Relaxed structures: ZrAl3

One point defect at a time was put into ZrAl3: Al vacancy (site 2 of 2); Zr vacancy; Al-on-Zr antisite. The perfect cell has 36 atoms. Its lattice was held, and the atoms relaxed.

A neutral Al vacancy (site 2 of 2) in ZrAl3 (I4/mmm), 36-atom cell, relaxed in PBE (Quantum ESPRESSO):
{"group": "I4/mmm", "cell": {"a": 11.876, "c": 9.016}, "sites": [["Al", "4d", 0, 0.5, 0.25], ["Al", "8h", 0.1672, 0.1672, 0], ["Al", "8j", 0, 0.3309, 0.5], ["Al", "16k", 0.1668, 0.3332, 0.25], ["Al", "16n", 0, 0.1665, 0.2492], ["Zr", "2a", 0, 0, 0], ["Zr", "8h", 0.164, 0.164, 0.5], ["Zr", "8i", 0, 0.334, 0]]}

A neutral Zr vacancy in ZrAl3 (I4/mmm), 36-atom cell, relaxed in PBE (Quantum ESPRESSO):
{"group": "I4/mmm", "cell": {"a": 11.876, "c": 9.016}, "sites": [["Al", "2b", 0, 0, 0.5], ["Al", "4d", 0, 0.5, 0.25], ["Al", "8h", 0.1522, 0.1522, 0], ["Al", "8j", 0, 0.334, 0.5], ["Al", "16k", 0.1673, 0.3327, 0.25], ["Al", "16n", 0, 0.1702, 0.2521], ["Zr", "8h", 0.1683, 0.1683, 0.5], ["Zr", "8i", 0, 0.3333, 0]]}

A neutral Al-on-Zr antisite in ZrAl3 (I4/mmm), 36-atom cell, relaxed in PBE (Quantum ESPRESSO):
{"group": "I4/mmm", "cell": {"a": 11.876, "c": 9.016}, "sites": [["Al", "2a", 0, 0, 0], ["Al", "2b", 0, 0, 0.5], ["Al", "4d", 0, 0.5, 0.25], ["Al", "8h", 0.166, 0.166, 0], ["Al", "8j", 0, 0.3341, 0.5], ["Al", "16k", 0.1669, 0.3331, 0.25], ["Al", "16n", 0, 0.1693, 0.2481], ["Zr", "8h", 0.1645, 0.1645, 0.5], ["Zr", "8i", 0, 0.3339, 0]]}
